Relaxed structures: In2Ga3P3As2

In In2Ga3P3As2, every Ga atom was replaced by B or Al. Each began in the structure of In2Ga3P3As2, and the atoms and the lattice relaxed within its symmetry.

In2Ga3P3As2 (R3m), relaxed in PBEsol:
{"group": "R3m", "cell": {"a": 4.027, "c": 49.591}, "sites": [["As", "3a", 0, 0, 0.0489], ["As", "3a", 0, 0, 0.6503], ["Ga", "3a", 0, 0, 0.1978], ["Ga", "3a", 0, 0, 0.8025], ["Ga", "3a", 0, 0, 0.9998], ["In", "3a", 0, 0, 0.4035], ["In", "3a", 0, 0, 0.5973], ["P", "3a", 0, 0, 0.2453], ["P", "3a", 0, 0, 0.4547], ["P", "3a", 0, 0, 0.8501]]}

In2B3P3As2 (R3m), unstable to distortion according to a learned potential, relaxed in PBEsol:
{"group": "R3m", "cell": {"a": 3.161, "c": 57.955}, "sites": [["As", "3a", 0, 0, 0.347], ["As", "3a", 0, 0, 0.9648], ["B", "3a", 0, 0, 0.1888], ["B", "3a", 0, 0, 0.81], ["B", "3a", 0, 0, 0], ["In", "3a", 0, 0, 0.3954], ["In", "3a", 0, 0, 0.5792], ["P", "3a", 0, 0, 0.1549], ["P", "3a", 0, 0, 0.5332], ["P", "3a", 0, 0, 0.7767]]}

In2Al3P3As2 (R3m), relaxed in r2SCAN (doubtful: two programs disagree under PBEsol):
{"group": "R3m", "cell": {"a": 4.045, "c": 49.717}, "sites": [["Al", "3a", 0, 0, 0.1979], ["Al", "3a", 0, 0, 0.8023], ["Al", "3a", 0, 0, 0.9997], ["As", "3a", 0, 0, 0.0488], ["As", "3a", 0, 0, 0.6505], ["In", "3a", 0, 0, 0.4033], ["In", "3a", 0, 0, 0.5974], ["P", "3a", 0, 0, 0.2453], ["P", "3a", 0, 0, 0.4547], ["P", "3a", 0, 0, 0.8501]]}

In2Al3P3As2 (R3m), relaxed in PBEsol (doubtful: two programs disagree under PBEsol):
{"group": "R3m", "cell": {"a": 4.037, "c": 49.549}, "sites": [["Al", "3a", 0, 0, 0.0003], ["Al", "3a", 0, 0, 0.1977], ["Al", "3a", 0, 0, 0.8022], ["As", "3a", 0, 0, 0.3497], ["As", "3a", 0, 0, 0.9511], ["In", "3a", 0, 0, 0.4027], ["In", "3a", 0, 0, 0.5966], ["P", "3a", 0, 0, 0.1498], ["P", "3a", 0, 0, 0.5452], ["P", "3a", 0, 0, 0.7547]]}

In2Al3P3As2 (R3m), held on the lattice of In2Ga3P3As2, relaxed in r2SCAN:
{"group": "R3m", "cell": {"a": 4.039, "c": 49.754}, "sites": [["Al", "3a", 0, 0, 0.1979], ["Al", "3a", 0, 0, 0.8024], ["Al", "3a", 0, 0, 0.9997], ["As", "3a", 0, 0, 0.0487], ["As", "3a", 0, 0, 0.6504], ["In", "3a", 0, 0, 0.4033], ["In", "3a", 0, 0, 0.5974], ["P", "3a", 0, 0, 0.2453], ["P", "3a", 0, 0, 0.4547], ["P", "3a", 0, 0, 0.8501]]}

In2Al3P3As2 (R3m), held on the lattice of In2Ga3P3As2, relaxed in PBEsol:
{"group": "R3m", "cell": {"a": 4.027, "c": 49.592}, "sites": [["Al", "3a", 0, 0, 0.1978], ["Al", "3a", 0, 0, 0.8023], ["Al", "3a", 0, 0, 0.9997], ["As", "3a", 0, 0, 0.0488], ["As", "3a", 0, 0, 0.6503], ["In", "3a", 0, 0, 0.4035], ["In", "3a", 0, 0, 0.5974], ["P", "3a", 0, 0, 0.2453], ["P", "3a", 0, 0, 0.4547], ["P", "3a", 0, 0, 0.8502]]}
